Relaxed structures: V5MnFe4

In V5MnFe4, every Fe atom was replaced by Co, Ni or Os. Each began in the structure of V5MnFe4, and the atoms and the lattice relaxed within its symmetry.

V5MnFe4 (P4/mmm), spin-polarized, relaxed in r2SCAN (doubtful):
{"group": "P4/mmm", "cell": {"a": 2.952, "c": 14.799}, "sites": [["Fe", "2h", 0.5, 0.5, 0.0992], ["Fe", "2h", 0.5, 0.5, 0.2989], ["Mn", "1d", 0.5, 0.5, 0.5], ["V", "1a", 0, 0, 0], ["V", "2g", 0, 0, 0.1982], ["V", "2g", 0, 0, 0.3973]]}

V5MnCo4 (P4/mmm), spin-polarized, relaxed in PBEsol:
{"group": "P4/mmm", "cell": {"a": 2.852, "c": 14.27}, "sites": [["Co", "2h", 0.5, 0.5, 0.1002], ["Co", "2h", 0.5, 0.5, 0.3022], ["Mn", "1d", 0.5, 0.5, 0.5], ["V", "1a", 0, 0, 0], ["V", "2g", 0, 0, 0.201], ["V", "2g", 0, 0, 0.4027]]}

V5MnNi4 (P4/mmm), spin-polarized, relaxed in PBEsol:
{"group": "P4/mmm", "cell": {"a": 2.49, "c": 18.599}, "sites": [["Mn", "1d", 0.5, 0.5, 0.5], ["Ni", "2h", 0.5, 0.5, 0.0992], ["Ni", "2h", 0.5, 0.5, 0.297], ["V", "1a", 0, 0, 0], ["V", "2g", 0, 0, 0.1981], ["V", "2g", 0, 0, 0.3965]]}

V5MnOs4 (P4/mmm), relaxed in PBEsol:
{"group": "P4/mmm", "cell": {"a": 2.953, "c": 14.885}, "sites": [["Mn", "1d", 0.5, 0.5, 0.5], ["Os", "2h", 0.5, 0.5, 0.1013], ["Os", "2h", 0.5, 0.5, 0.3064], ["V", "1a", 0, 0, 0], ["V", "2g", 0, 0, 0.2041], ["V", "2g", 0, 0, 0.4093]]}

V5MnOs4 (P4/mmm), held on the lattice of V5MnFe4, relaxed in r2SCAN:
{"group": "P4/mmm", "cell": {"a": 2.952, "c": 14.799}, "sites": [["Mn", "1d", 0.5, 0.5, 0.5], ["Os", "2h", 0.5, 0.5, 0.1013], ["Os", "2h", 0.5, 0.5, 0.3057], ["V", "1a", 0, 0, 0], ["V", "2g", 0, 0, 0.2043], ["V", "2g", 0, 0, 0.4093]]}

V5MnOs4 (P4/mmm), held on the lattice of V5MnFe4, relaxed in PBEsol:
{"group": "P4/mmm", "cell": {"a": 2.838, "c": 14.182}, "sites": [["Mn", "1d", 0.5, 0.5, 0.5], ["Os", "2h", 0.5, 0.5, 0.1017], ["Os", "2h", 0.5, 0.5, 0.3068], ["V", "1a", 0, 0, 0], ["V", "2g", 0, 0, 0.2045], ["V", "2g", 0, 0, 0.4105]]}
